Relaxed structures from a DFT study of Ir on Zr's site in ZrSiO4 (I41/amd)

They can include metastable forms and reference structures, such as a clean host or a free molecule. Learned potentials proposed many of the starting structures, and made any amorphous part.

A periodic cell (IrO64Si16Zr15, atomic moments summing to 1 μB), relaxed in r2SCAN:
96
Lattice="6.6226 -6.6226 5.988 6.6226 6.6226 5.988 -6.6226 -6.6226 5.988" pbc="T T T"
O -1.218 -1.666 2.667
O 1.231 -1.667 2.667
Si 0.007 -1.671 3.728
Zr 3.33 1.648 3.742
O 3.364 -2.883 4.179
O 3.375 -0.448 4.172
O 0.006 -2.886 4.805
O 0.008 -0.463 4.816
Zr 0.007 -4.969 5.241
Si 3.417 -1.663 5.253
O -4.521 -4.991 5.657
O -2.085 -4.97 5.667
O 2.098 -4.968 5.665
O 4.536 -4.991 5.655
O 2.097 1.639 5.668
O 4.533 1.661 5.651
O 2.167 -1.663 6.31
O 4.637 -1.656 6.346
Si -3.311 -4.975 6.736
Si 3.325 -4.974 6.734
Zr 0.006 -1.665 6.709
Si 3.324 1.646 6.733
Zr 6.631 4.947 6.726
O 0.007 -3.738 7.126
Ir 6.629 -1.714 7.075
O 6.628 0.365 7.127
O 0.009 -6.183 7.18
O 6.631 -6.18 7.157
O 6.63 -3.756 7.157
O 6.629 2.819 7.166
O -3.301 -6.194 7.812
O 3.313 -6.192 7.81
O -3.336 -3.747 7.8
O 3.351 -3.748 7.799
O 3.329 0.424 7.804
O 3.328 2.863 7.811
Zr -3.291 -8.292 8.234
Zr 3.304 -8.288 8.239
Si 6.63 -4.976 8.242
Si 0.007 -4.941 8.227
Zr 3.274 -1.663 8.228
Si 6.63 1.586 8.222
O -1.212 -8.323 8.638
O 1.226 -8.326 8.635
O -1.205 -1.667 8.642
O 1.218 -1.668 8.643
O 5.422 -1.666 8.699
O 7.836 -1.658 8.699
O 5.411 -4.978 9.317
O 7.848 -4.976 9.318
O -1.232 -4.874 9.267
O 1.246 -4.871 9.267
O 5.412 1.602 9.306
O 7.846 1.602 9.306
Si 0.009 -8.267 9.736
Zr 3.308 -4.976 9.732
Si 0.006 -1.657 9.734
Zr 3.313 1.651 9.73
Zr 9.945 1.651 9.728
Si 6.629 -1.67 9.817
O 3.337 -2.875 10.143
O 9.923 -2.874 10.144
O 3.325 -0.45 10.146
O 9.936 -0.45 10.146
O 3.274 -9.507 10.167
O 3.258 -7.069 10.161
O 0.011 -6.911 10.563
O 0.008 -9.509 10.76
O 0.005 -2.87 10.811
O 6.631 -2.902 10.831
O 0.006 -0.434 10.797
O 6.627 -0.446 10.843
Zr 0.007 -11.551 11.211
Si 3.219 -8.286 11.239
Zr 0.007 -5.007 11.196
Zr 6.627 -4.998 11.24
Si 3.318 -1.664 11.228
Si 9.941 -1.663 11.228
O 2.103 -4.96 11.641
O 4.539 -4.984 11.657
O 2.001 -8.281 12.334
O 4.47 -8.285 12.297
O 2.099 -1.666 12.296
O 4.542 -1.662 12.295
O 8.718 -1.663 12.296
O 11.159 -1.665 12.298
Si 3.312 -4.976 12.722
Zr 6.629 -1.673 12.779
O 6.63 -6.215 13.147
O 6.629 -3.778 13.143
O 3.307 -6.199 13.793
O 3.309 -3.759 13.8
Zr 3.361 -8.285 14.214
Si 6.629 -4.991 14.22
O 5.404 -4.995 15.281
O 7.855 -4.995 15.28

A periodic cell (IrO64Si16Zr15, charge -2, atomic moments summing to 1 μB), relaxed in r2SCAN:
96
Lattice="6.6226 -6.6226 5.988 6.6226 6.6226 5.988 -6.6226 -6.6226 5.988" pbc="T T T"
O 1.216 -1.643 2.65
O -1.228 -1.647 2.657
Si -0.006 -1.646 3.717
Zr 3.337 1.671 3.729
O 3.302 -2.863 4.133
O 3.307 -0.428 4.133
O -0.009 -2.871 4.778
O -0.014 -0.421 4.778
Zr 0.003 -4.962 5.218
Si 3.3 -1.646 5.223
O -4.513 -4.964 5.632
O 2.103 -4.971 5.646
O 2.102 1.675 5.647
O -2.084 -4.94 5.651
O 4.544 -4.917 5.652
O 4.544 1.631 5.652
O 2.023 -1.643 6.243
O 4.438 -1.65 6.341
Si -3.31 -4.95 6.717
Si 3.325 -4.954 6.716
Zr -0.016 -1.643 6.707
Si 3.324 1.662 6.715
Zr 6.623 4.977 6.712
O 0.012 -6.166 7.147
O 0.007 -3.734 7.121
O 6.699 -3.733 7.134
O 6.692 0.444 7.132
O 6.629 -6.17 7.159
Ir 6.762 -1.645 7.162
O 6.634 2.879 7.16
O -3.31 -6.174 7.782
O 3.33 -6.18 7.781
O 3.292 -3.751 7.798
O -3.314 -3.739 7.796
O 3.298 0.457 7.796
O 3.326 2.887 7.781
Zr -3.301 -8.269 8.209
Zr 3.299 -8.27 8.21
Si 0.01 -4.939 8.212
Si 6.645 -4.937 8.213
Zr 3.324 -1.646 8.168
Si 6.644 1.646 8.214
O -1.225 -8.267 8.599
O 1.221 -8.265 8.583
O -1.197 -1.648 8.623
O 1.225 -1.644 8.633
O 5.329 -1.649 8.762
O 8.129 -1.646 9.11
O -1.226 -4.908 9.253
O 1.244 -4.897 9.258
O 5.413 -4.935 9.281
O 7.852 -4.942 9.308
O 5.412 1.647 9.282
O 7.854 1.645 9.306
Si 0.002 -8.27 9.698
Zr 3.312 -4.949 9.71
Si 0.013 -1.645 9.718
Si 6.642 -1.646 9.743
Zr 3.312 1.658 9.707
Zr 9.961 1.66 9.714
O 3.278 -9.486 10.131
O 3.28 -7.05 10.131
O 3.291 -2.874 10.146
O 3.295 -0.417 10.147
O 10.098 -2.895 10.181
O 10.1 -0.396 10.182
O 0.018 -9.604 10.565
O 0.015 -6.938 10.567
O 0.006 -2.868 10.789
O 6.566 -2.878 10.821
O 0.003 -0.424 10.79
O 6.563 -0.414 10.821
Zr 0.013 -11.503 11.205
Si 3.263 -8.268 11.218
Zr 0.012 -5.034 11.201
Zr 6.626 -4.953 11.212
Si 3.305 -1.646 11.2
Si 9.982 -1.646 11.204
O 2.108 -4.953 11.621
O 4.539 -4.971 11.637
O 4.53 -8.271 12.245
O 8.724 -1.645 12.234
O 2.097 -8.267 12.331
O 2.092 -1.644 12.284
O 4.52 -1.647 12.277
O 11.162 -1.647 12.324
Si 3.315 -4.964 12.703
Zr 6.617 -1.647 12.707
O 6.625 -6.18 13.109
O 6.637 -3.746 13.138
O 3.311 -6.176 13.782
O 3.311 -3.741 13.77
Zr 3.338 -8.267 14.21
Si 6.633 -4.975 14.2
O 5.399 -5.006 15.244
O 7.865 -5.024 15.247

A periodic cell (IrO168Si42Zr41, charge -1), relaxed in r2SCAN:
252
Lattice="-13.2452 0 5.988 -6.6226 -13.2452 0 3.3113 3.3113 14.9701" pbc="T T T"
O -4.584 -8.277 0.354
Si -3.314 -4.966 0.746
O -6.622 -12.779 1.19
O -6.623 -10.339 1.177
Ir -6.625 -8.278 1.219
O -9.929 -12.809 1.822
O -3.309 -6.179 1.827
O -3.314 -3.747 1.822
Zr -3.311 -1.655 2.244
Si -6.624 -11.555 2.252
Si -6.622 -5 2.253
O -5.4 -1.661 2.671
O -1.22 -1.646 2.671
O -7.898 -8.28 2.803
O -5.353 -8.279 2.804
O -12.029 -11.594 3.315
O -7.84 -11.569 3.335
O -7.838 -4.986 3.337
O -5.406 -4.987 3.336
Zr -9.934 -11.585 3.742
Zr -9.933 -4.969 3.744
Zr -3.312 -4.97 3.744
Si -6.622 -1.656 3.739
Si -6.626 -8.279 3.838
O -9.958 -9.499 4.173
O -9.958 -7.055 4.174
O -3.293 -7.056 4.173
O -9.935 -2.878 4.17
O -3.309 -2.875 4.168
O -3.312 -0.434 4.168
O -13.252 -9.492 4.809
O -13.251 -7.055 4.809
O -6.622 -2.872 4.817
O -6.624 -0.435 4.811
O 0.001 -0.438 4.818
O -6.626 -9.505 4.874
O -6.626 -7.052 4.872
Zr -13.251 -11.586 5.231
Si -9.949 -8.277 5.241
Zr -13.25 -4.952 5.238
Si -9.932 -1.654 5.237
Si -3.309 -1.655 5.239
Zr -6.624 -11.602 5.253
Zr -6.621 -4.954 5.254
O -17.77 -11.595 5.654
O -15.334 -11.586 5.665
O -11.159 -11.586 5.663
O -8.717 -11.588 5.669
O -11.157 -4.962 5.668
O -8.716 -4.964 5.672
O -4.527 -4.964 5.672
O -2.087 -4.965 5.665
O -15.377 -8.276 6.294
O -11.167 -8.275 6.317
O -8.726 -8.277 6.315
O -4.53 -8.279 6.314
O -11.149 -1.651 6.313
O -8.712 -1.654 6.311
O -4.53 -1.655 6.309
O -2.088 -1.655 6.309
Si -16.56 -11.588 6.732
Si -9.94 -11.587 6.736
Zr -13.266 -8.27 6.721
Si -9.938 -4.964 6.739
Si -3.306 -4.966 6.741
Zr -13.245 -1.618 6.731
Zr -6.621 -1.649 6.735
Zr -6.626 -8.277 6.78
O -13.251 -10.362 7.156
O -6.626 -10.376 7.181
O -13.249 -6.178 7.158
O -6.628 -6.18 7.177
O -13.244 -3.732 7.16
O -6.627 -3.741 7.162
O -6.624 0.443 7.157
O 0.001 0.43 7.165
O -16.556 -10.374 7.812
O -9.938 -10.368 7.809
O -9.938 -6.184 7.812
O -3.307 -6.189 7.808
O -9.936 -3.744 7.811
O -3.306 -3.744 7.808
O -9.938 0.438 7.808
O -3.316 0.437 7.802
Si -13.248 -11.581 8.229
Zr -16.547 -8.276 8.208
Zr -9.945 -8.277 8.234
Zr -3.306 -8.278 8.235
Si -13.244 -4.954 8.229
Si -6.625 -4.957 8.24
Zr -9.935 -1.651 8.232
Zr -3.309 -1.657 8.233
Si -0.001 1.646 8.243
O -14.465 -8.276 8.642
O -12.031 -8.275 8.654
O -7.848 -8.276 8.665
O -5.409 -8.281 8.665
O -7.844 -1.653 8.653
O -5.407 -1.651 8.653
O -1.212 -1.657 8.653
O -12.024 -1.645 8.658
O -18.653 -11.568 9.323
O -14.466 -11.584 9.302
O -12.028 -11.582 9.301
O -14.462 -4.96 9.305
O -12.024 -4.963 9.304
O -7.844 -4.957 9.309
O -5.401 -4.958 9.299
O -1.222 1.644 9.31
O 1.221 1.647 9.311
Zr -16.56 -11.584 9.731
Si -13.25 -8.278 9.724
Si -6.628 -8.281 9.74
Zr -9.927 -4.965 9.735
Zr -3.306 -4.967 9.739
Si -13.244 -1.653 9.727
Si -6.625 -1.652 9.728
Si 0.007 -1.656 9.728
Zr -3.312 1.653 9.731
O -3.311 -7.075 10.148
O -3.309 -2.86 10.147
O -3.313 -0.43 10.13
O -16.54 -9.5 10.16
O -9.935 -9.498 10.154
O -9.934 -7.059 10.157
O -9.932 -2.873 10.155
O -9.931 -0.434 10.156
O -13.251 -9.497 10.797
O -6.64 -9.507 10.799
O -13.25 -7.059 10.795
O -6.628 -7.059 10.804
O -13.242 -2.875 10.797
O -6.626 -2.87 10.8
O -6.637 -0.428 10.792
O 0.017 -0.434 10.795
Si -16.551 -8.278 11.229
Si -9.93 -8.28 11.228
Si -3.311 -8.297 11.221
Zr -13.242 -4.967 11.223
Zr -6.596 -4.964 11.233
Si -9.928 -1.654 11.228
Si -3.31 -1.638 11.221
Zr -6.622 1.653 11.226
Zr 0 1.651 11.236
O -4.526 -4.967 11.606
O -2.09 -4.967 11.603
O -17.776 -11.596 11.658
O -15.336 -11.592 11.65
O -11.146 -4.969 11.652
O -8.705 -4.968 11.652
O -4.532 1.646 11.652
O -2.095 1.644 11.653
O 2.095 1.667 11.654
O -15.334 -8.279 12.305
O -11.153 -8.282 12.296
O -8.711 -8.282 12.301
O -4.547 -8.343 12.267
O -11.15 -1.657 12.298
O -8.71 -1.658 12.3
O -4.546 -1.593 12.267
O -2.074 -1.592 12.266
Zr -13.243 -8.279 12.723
Zr -6.609 -8.275 12.728
Si -9.922 -4.972 12.723
Si -3.307 -4.967 12.713
Zr -13.242 -1.663 12.724
Zr -6.607 -1.66 12.724
Zr -0.012 -1.662 12.723
Si -3.312 1.633 12.731
Si -9.931 1.651 12.725
O -13.243 -10.371 13.148
O -6.633 -10.372 13.15
O -13.235 -6.188 13.14
O -6.586 -6.184 13.148
O -13.233 -3.751 13.141
O -6.586 -3.75 13.146
O -6.632 0.437 13.144
O 0.011 0.436 13.149
O -3.307 -6.297 13.59
O -3.308 -3.637 13.59
O -16.555 -10.373 13.792
O -9.935 -10.381 13.795
O -9.925 -6.192 13.795
O -9.925 -3.752 13.796
O -9.93 0.432 13.797
O -3.312 0.423 13.811
Zr -9.928 -8.293 14.221
Zr -3.31 -8.199 14.207
Si -13.232 -4.97 14.215
Si -6.541 -4.967 14.233
Zr -9.926 -1.659 14.221
Zr -3.309 -1.735 14.207
Si -6.623 1.652 14.22
Si 0 1.654 14.222
O -14.457 -8.28 14.642
O -12.021 -8.279 14.639
O -7.843 -8.278 14.649
O -5.407 -8.283 14.639
O -12.02 -1.661 14.641
O -7.842 -1.659 14.649
O -1.213 -1.651 14.638
O -5.407 -1.65 14.638
O -14.456 -4.968 15.276
O -12.013 -4.971 15.285
O -7.805 -4.968 15.28
O -5.352 -4.966 15.327
O -5.405 1.648 15.292
O -7.843 1.652 15.292
O -1.218 1.651 15.296
O 1.218 1.658 15.296
Si -13.238 -8.281 15.715
Si -6.619 -8.278 15.717
Zr -9.923 -4.974 15.708
Si -6.617 -1.655 15.716
Zr -3.312 1.618 15.713
Zr -9.933 1.654 15.72
O -16.555 -9.506 16.119
O -9.935 -9.512 16.141
O -9.932 -7.067 16.14
O -9.93 -2.879 16.143
O -3.312 -2.906 16.149
O -9.934 -0.44 16.143
O -3.31 -0.465 16.16
O -13.228 -9.505 16.781
O -13.238 -7.062 16.785
O -6.626 -7.065 16.797
O -13.237 -2.876 16.785
O -6.624 -2.869 16.797
O -6.618 -0.436 16.792
Si -9.937 -8.29 17.21
Zr -13.264 -4.968 17.212
Zr -6.641 -4.966 17.192
Si -9.935 -1.659 17.216
Zr -6.622 1.655 17.215
O -11.16 -4.967 17.632
O -8.723 -4.967 17.628
O -4.53 1.645 17.639
O -8.713 1.663 17.642
O -15.32 -8.342 18.254
O -11.156 -8.28 18.285
O -11.156 -1.656 18.288
O -8.716 -1.653 18.289
Zr -13.259 -8.274 18.709
Si -9.945 -4.962 18.704
Si -9.932 1.677 18.72
O -13.28 -6.184 19.132
O -13.281 -3.75 19.131
O -6.612 2.873 19.132
O -9.934 0.447 19.784
O -9.932 2.887 19.8
Si -13.329 -4.967 20.217
O -12.023 -1.657 20.637

A periodic cell (IrO168Si42Zr41, charge +1), relaxed in r2SCAN:
252
Lattice="-13.2452 0 5.988 -6.6226 -13.2452 0 3.3113 3.3113 14.9701" pbc="T T T"
O -4.639 -8.284 0.392
Si -3.311 -4.967 0.742
O -6.622 -10.415 1.136
O -6.62 -12.8 1.166
O -9.935 -12.806 1.826
O -3.315 -6.192 1.814
O -3.307 -3.754 1.825
Si -6.622 -5.085 2.206
Zr -3.312 -1.659 2.242
Si -6.621 -11.609 2.265
O -7.793 -8.306 2.621
O -5.459 -8.306 2.621
O -5.403 -1.672 2.663
O -1.216 -1.658 2.671
O -12.028 -11.585 3.319
O -7.844 -11.589 3.321
O -7.836 -5.052 3.294
O -5.407 -5.052 3.294
Zr -9.94 -11.6 3.743
Zr -9.928 -4.959 3.734
Zr -3.314 -4.961 3.734
Si -6.623 -1.668 3.735
Si -6.626 -8.303 3.785
O -9.907 -9.489 4.157
O -9.908 -7.072 4.153
O -3.344 -7.072 4.154
O -9.926 -2.876 4.167
O -3.316 -2.877 4.164
O -3.312 -0.439 4.167
O -13.273 -9.499 4.818
O -6.626 -9.523 4.817
O -13.269 -7.069 4.819
O -6.625 -7.078 4.811
O -6.623 -2.892 4.801
O -6.622 -0.449 4.81
O 0.003 -0.444 4.816
Zr -13.25 -11.602 5.239
Si -9.931 -8.279 5.246
Zr -13.247 -4.968 5.236
Zr -6.62 -4.962 5.224
Si -9.932 -1.656 5.24
Si -3.311 -1.659 5.241
Zr -6.621 -11.622 5.256
O -17.785 -11.592 5.669
O -15.343 -11.589 5.664
O -11.154 -11.573 5.657
O -8.716 -11.582 5.659
O -11.149 -4.98 5.658
O -8.709 -4.971 5.653
O -4.532 -4.964 5.654
O -2.094 -4.972 5.657
O -15.441 -8.271 6.324
O -11.163 -8.278 6.3
O -8.71 -8.279 6.315
O -4.545 -8.282 6.314
O -11.154 -1.655 6.311
O -8.712 -1.656 6.31
O -4.533 -1.66 6.309
O -2.089 -1.659 6.31
Si -16.56 -11.589 6.74
Si -9.936 -11.581 6.733
Zr -13.254 -8.281 6.719
Si -9.929 -4.97 6.731
Si -3.312 -4.963 6.733
Zr -13.242 -1.673 6.746
Zr -6.621 -1.661 6.74
Zr -6.624 -8.284 6.774
O -13.255 -10.366 7.156
O -6.624 -10.377 7.165
O -13.25 -6.198 7.159
O -6.619 -6.189 7.156
O -13.24 -3.757 7.162
O -6.62 -3.752 7.153
O -6.624 0.438 7.157
O 0.003 0.432 7.168
O -16.569 -10.366 7.811
O -9.933 -10.361 7.806
O -9.925 -6.19 7.804
O -3.316 -6.184 7.803
O -9.931 -3.75 7.803
O -3.311 -3.747 7.813
O -9.933 0.438 7.813
O -3.312 0.441 7.792
Si -13.248 -11.587 8.231
Zr -16.507 -8.275 8.248
Zr -9.937 -8.274 8.239
Zr -3.307 -8.273 8.238
Si -13.243 -4.979 8.235
Si -6.621 -4.967 8.23
Zr -9.928 -1.659 8.231
Zr -3.309 -1.649 8.232
Si 0.003 1.652 8.243
O -12.027 -8.278 8.645
O -14.456 -8.282 8.651
O -7.839 -8.28 8.669
O -5.405 -8.277 8.668
O -12.025 -1.658 8.657
O -7.841 -1.668 8.654
O -5.404 -1.66 8.656
O -1.215 -1.663 8.659
O -18.646 -11.588 9.312
O -14.47 -11.577 9.301
O -12.028 -11.584 9.301
O -14.465 -4.981 9.305
O -12.022 -4.975 9.306
O -7.838 -4.968 9.305
O -5.402 -4.966 9.308
O -1.219 1.66 9.31
O 1.225 1.663 9.31
Zr -16.549 -11.6 9.736
Zr -9.936 -11.587 9.723
Si -13.232 -8.281 9.73
Si -6.621 -8.276 9.746
Zr -9.928 -4.965 9.728
Zr -3.312 -4.968 9.733
Si -13.242 -1.665 9.732
Si -6.623 -1.656 9.731
Si 0.006 -1.659 9.733
O -16.591 -9.489 10.145
O -3.311 -7.061 10.131
O -3.31 -0.427 10.103
O -9.936 -9.489 10.155
O -9.932 -7.054 10.155
O -9.929 -2.877 10.153
O -3.31 -2.874 10.19
O -9.932 -0.439 10.157
O -13.242 -9.498 10.8
O -6.606 -9.493 10.819
O -13.243 -7.06 10.798
O -6.628 -7.055 10.816
O -13.241 -2.883 10.804
O -6.611 -2.872 10.811
O -6.653 -0.426 10.789
O 0.032 -0.43 10.792
Si -16.568 -8.279 11.235
Si -9.934 -8.271 11.23
Si -3.312 -8.251 11.231
Zr -13.24 -4.971 11.229
Zr -6.609 -4.963 11.233
Si -9.928 -1.659 11.23
Si -3.31 -1.61 11.219
Zr -6.62 1.654 11.226
Zr 0 1.651 11.231
O -4.529 1.664 11.649
O -17.776 -11.587 11.659
O -15.341 -11.57 11.65
O -11.139 -4.968 11.657
O -8.692 -4.964 11.661
O -4.527 -5.043 11.658
O -2.099 -5.045 11.66
O -2.091 1.666 11.651
O 2.095 1.662 11.656
O -15.341 -8.277 12.294
O -11.153 -8.268 12.303
O -8.713 -8.268 12.303
O -4.516 -8.211 12.328
O -11.15 -1.661 12.302
O -8.709 -1.662 12.302
O -4.553 -1.51 12.255
O -2.068 -1.511 12.255
Si -16.554 -11.583 12.732
Zr -13.243 -8.279 12.724
Zr -6.631 -8.275 12.735
Si -9.916 -4.966 12.726
Si -3.314 -4.847 12.722
Zr -13.242 -1.668 12.732
Zr -6.608 -1.638 12.726
Zr -0.013 -1.639 12.725
Si -3.31 1.677 12.724
O -13.245 -6.19 13.149
O -13.244 -3.753 13.148
O -6.639 0.449 13.144
O 0.017 0.449 13.146
O -13.243 -10.362 13.153
O -6.615 -10.36 13.158
O -6.564 -6.187 13.175
O -6.535 -3.743 13.167
O -3.313 -3.484 13.495
O -16.557 -10.364 13.808
O -9.931 -10.35 13.797
O -9.91 -6.18 13.808
O -9.911 -3.752 13.807
O -9.929 0.44 13.8
O -3.311 0.479 13.819
O -3.314 -5.933 14.006
Zr -9.934 -8.281 14.229
Zr -3.311 -8.303 14.216
Si -13.241 -4.971 14.222
Si -6.519 -4.964 14.232
Zr -9.927 -1.652 14.222
Zr -3.31 -1.619 14.189
Si -6.625 1.661 14.223
Si 0.005 1.661 14.225
O -14.464 -8.274 14.647
O -7.837 -8.27 14.649
O -12.02 -1.673 14.646
O -7.845 -1.658 14.647
O -5.408 -1.632 14.636
O -1.211 -1.634 14.635
O -12.025 -8.274 14.652
O -5.394 -8.276 14.655
O -14.459 -4.967 15.3
O -12.018 -4.97 15.292
O -7.742 -4.958 15.311
O -7.842 1.66 15.3
O -5.405 1.656 15.297
O -1.215 1.654 15.298
O 1.226 1.659 15.299
O -5.3 -4.971 15.363
Si -13.245 -8.275 15.723
Si -6.62 -8.275 15.724
Zr -9.937 -4.967 15.702
Si -6.62 -1.654 15.713
Zr -3.31 1.633 15.724
Zr -9.932 1.655 15.727
Ir -3.313 -5.105 15.897
O -3.312 -2.985 16.049
O -9.934 -9.506 16.145
O -9.929 -7.057 16.146
O -9.927 -2.885 16.146
O -3.31 -0.514 16.147
O -9.933 -0.439 16.146
O -16.554 -9.491 16.173
O -13.261 -9.493 16.799
O -13.24 -7.058 16.8
O -6.614 -7.053 16.797
O -13.254 -2.875 16.801
O -6.618 -2.88 16.785
O -6.624 -0.442 16.797
Si -9.935 -8.284 17.213
Zr -13.263 -4.967 17.222
Zr -6.682 -4.961 17.231
Si -9.935 -1.661 17.216
Zr -6.621 1.654 17.213
O -11.177 -4.968 17.64
O -8.738 -4.972 17.64
O -4.53 1.642 17.633
O -8.711 1.653 17.648
O -11.154 -8.28 18.29
O -15.351 -8.213 18.315
O -11.152 -1.663 18.291
O -8.713 -1.668 18.29
Zr -13.238 -8.28 18.719
Si -9.967 -4.973 18.712
Si -9.932 1.654 18.715
O -6.628 2.876 19.137
O -13.306 -6.191 19.161
O -13.335 -3.746 19.153
O -9.933 0.441 19.793
O -9.933 2.883 19.785
Si -13.354 -4.967 20.218
O -12.019 -1.659 20.635
